Relaxed structures: Cd2Sn2S3Te

In Cd2Sn2S3Te, every Sn atom was replaced by Mg, Zn or Ge. Each began in the structure of Cd2Sn2S3Te, and the atoms and the lattice relaxed within its symmetry.

Cd2Sn2S3Te (Pmmm), unstable to distortion according to a learned potential, relaxed in r2SCAN (VASP):
{"group": "Pmmm", "cell": {"a": 4.059, "b": 5.88, "c": 8.138}, "sites": [["Cd", "2q", 0, 0, 0.2279], ["S", "1b", 0.5, 0, 0], ["S", "2r", 0, 0.5, 0.2487], ["Sn", "1f", 0.5, 0.5, 0], ["Sn", "1h", 0.5, 0.5, 0.5], ["Te", "1d", 0.5, 0, 0.5]]}

Cd2Sn2S3Te (Pmmm), unstable to distortion according to a learned potential, relaxed in PBEsol (VASP):
{"group": "Pmmm", "cell": {"a": 4.017, "b": 5.804, "c": 8.059}, "sites": [["Cd", "2q", 0, 0, 0.2273], ["S", "1b", 0.5, 0, 0], ["S", "2r", 0, 0.5, 0.2488], ["Sn", "1f", 0.5, 0.5, 0], ["Sn", "1h", 0.5, 0.5, 0.5], ["Te", "1d", 0.5, 0, 0.5]]}

Cd2Sn2S3Te (Pmmm), unstable to distortion according to a learned potential, relaxed in LDA (SIESTA):
{"group": "Pmmm", "cell": {"a": 4.0, "b": 5.755, "c": 8.007}, "sites": [["Cd", "2q", 0, 0, 0.2269], ["S", "1b", 0.5, 0, 0], ["S", "2r", 0, 0.5, 0.2486], ["Sn", "1f", 0.5, 0.5, 0], ["Sn", "1h", 0.5, 0.5, 0.5], ["Te", "1d", 0.5, 0, 0.5]]}

Cd2Mg2S3Te (Pmmm), unstable to distortion according to a learned potential, relaxed in PBEsol (VASP):
{"group": "Pmmm", "cell": {"a": 3.852, "b": 5.555, "c": 7.79}, "sites": [["Cd", "2q", 0, 0, 0.2263], ["Mg", "1f", 0.5, 0.5, 0], ["Mg", "1h", 0.5, 0.5, 0.5], ["S", "1b", 0.5, 0, 0], ["S", "2r", 0, 0.5, 0.2414], ["Te", "1d", 0.5, 0, 0.5]]}

Cd2Mg2S3Te (Pmmm), unstable to distortion according to a learned potential, relaxed in LDA (SIESTA):
{"group": "Pmmm", "cell": {"a": 3.831, "b": 5.501, "c": 7.747}, "sites": [["Cd", "2q", 0, 0, 0.2257], ["Mg", "1f", 0.5, 0.5, 0], ["Mg", "1h", 0.5, 0.5, 0.5], ["S", "1b", 0.5, 0, 0], ["S", "2r", 0, 0.5, 0.2415], ["Te", "1d", 0.5, 0, 0.5]]}

Cd2Zn2S3Te (Pmmm), unstable to distortion according to a learned potential, relaxed in PBEsol (VASP):
{"group": "Pmmm", "cell": {"a": 3.801, "b": 5.358, "c": 7.842}, "sites": [["Cd", "2q", 0, 0, 0.2233], ["S", "1b", 0.5, 0, 0], ["S", "2r", 0, 0.5, 0.2329], ["Te", "1d", 0.5, 0, 0.5], ["Zn", "1f", 0.5, 0.5, 0], ["Zn", "1h", 0.5, 0.5, 0.5]]}

Cd2Zn2S3Te (Pmmm), unstable to distortion according to a learned potential, relaxed in LDA (SIESTA):
{"group": "Pmmm", "cell": {"a": 3.767, "b": 5.329, "c": 7.736}, "sites": [["Cd", "2q", 0, 0, 0.2233], ["S", "1b", 0.5, 0, 0], ["S", "2r", 0, 0.5, 0.2355], ["Te", "1d", 0.5, 0, 0.5], ["Zn", "1f", 0.5, 0.5, 0], ["Zn", "1h", 0.5, 0.5, 0.5]]}

Cd2Ge2S3Te (Pmmm), unstable to distortion according to a learned potential, relaxed in PBEsol (VASP):
{"group": "Pmmm", "cell": {"a": 3.906, "b": 5.573, "c": 7.831}, "sites": [["Cd", "2q", 0, 0, 0.2272], ["Ge", "1f", 0.5, 0.5, 0], ["Ge", "1h", 0.5, 0.5, 0.5], ["S", "1b", 0.5, 0, 0], ["S", "2r", 0, 0.5, 0.2464], ["Te", "1d", 0.5, 0, 0.5]]}

Cd2Ge2S3Te (Pmmm), unstable to distortion according to a learned potential, relaxed in LDA (SIESTA):
{"group": "Pmmm", "cell": {"a": 3.89, "b": 5.535, "c": 7.784}, "sites": [["Cd", "2q", 0, 0, 0.2267], ["Ge", "1f", 0.5, 0.5, 0], ["Ge", "1h", 0.5, 0.5, 0.5], ["S", "1b", 0.5, 0, 0], ["S", "2r", 0, 0.5, 0.2465], ["Te", "1d", 0.5, 0, 0.5]]}

Cd2Zn2S3Te (Pmmm), held on the lattice of Cd2Sn2S3Te, relaxed in r2SCAN (VASP):
{"group": "Pmmm", "cell": {"a": 4.059, "b": 5.88, "c": 8.138}, "sites": [["Cd", "2q", 0, 0, 0.2198], ["S", "1b", 0.5, 0, 0], ["S", "2r", 0, 0.5, 0.2243], ["Te", "1d", 0.5, 0, 0.5], ["Zn", "1f", 0.5, 0.5, 0], ["Zn", "1h", 0.5, 0.5, 0.5]]}

Cd2Zn2S3Te (Pmmm), held on the lattice of Cd2Sn2S3Te, relaxed in PBEsol (VASP):
{"group": "Pmmm", "cell": {"a": 4.017, "b": 5.804, "c": 8.059}, "sites": [["Cd", "2q", 0, 0, 0.2197], ["S", "1b", 0.5, 0, 0], ["S", "2r", 0, 0.5, 0.2237], ["Te", "1d", 0.5, 0, 0.5], ["Zn", "1f", 0.5, 0.5, 0], ["Zn", "1h", 0.5, 0.5, 0.5]]}

Cd2Zn2S3Te (Pmmm), held on the lattice of Cd2Sn2S3Te, relaxed in LDA (SIESTA):
{"group": "Pmmm", "cell": {"a": 4.0, "b": 5.755, "c": 8.006}, "sites": [["Cd", "2q", 0, 0, 0.2204], ["S", "1b", 0.5, 0, 0], ["S", "2r", 0, 0.5, 0.2268], ["Te", "1d", 0.5, 0, 0.5], ["Zn", "1f", 0.5, 0.5, 0], ["Zn", "1h", 0.5, 0.5, 0.5]]}
